Relaxed structures: BiFeO3

Biaxial strain was applied to BiFeO3 in the (0001) plane. Positive strain is tensile. The atoms and the rest of the lattice relaxed, so that the only stress is the imposed one.

BiFeO3 (R3c), +2% biaxial strain in the (0001) plane, spin-polarized, relaxed in PBE (VASP):
{"group": "R3c", "cell": {"a": 5.733, "c": 13.837}, "sites": [["Bi", "6a", 0, 0, 0.4996], ["Fe", "6a", 0, 0, 0.2757], ["O", "18b", 0.0163, 0.4357, 0.0493]]}

BiFeO3 (R3c), +3% biaxial strain in the (0001) plane, spin-polarized, relaxed in PBE (VASP):
{"group": "R3c", "cell": {"a": 5.789, "c": 13.774}, "sites": [["Bi", "6a", 0, 0, 0.4987], ["Fe", "6a", 0, 0, 0.2749], ["O", "18b", 0.0162, 0.4372, 0.0498]]}

BiFeO3 (R3c), +3% biaxial strain in the (0001) plane, other dimensions held, spin-polarized, relaxed in PBE (VASP):
{"group": "R3c", "cell": {"a": 5.789, "c": 14.005}, "sites": [["Bi", "6a", 0, 0, 0.4963], ["Fe", "6a", 0, 0, 0.2751], ["O", "18b", 0.0155, 0.4391, 0.0505]]}
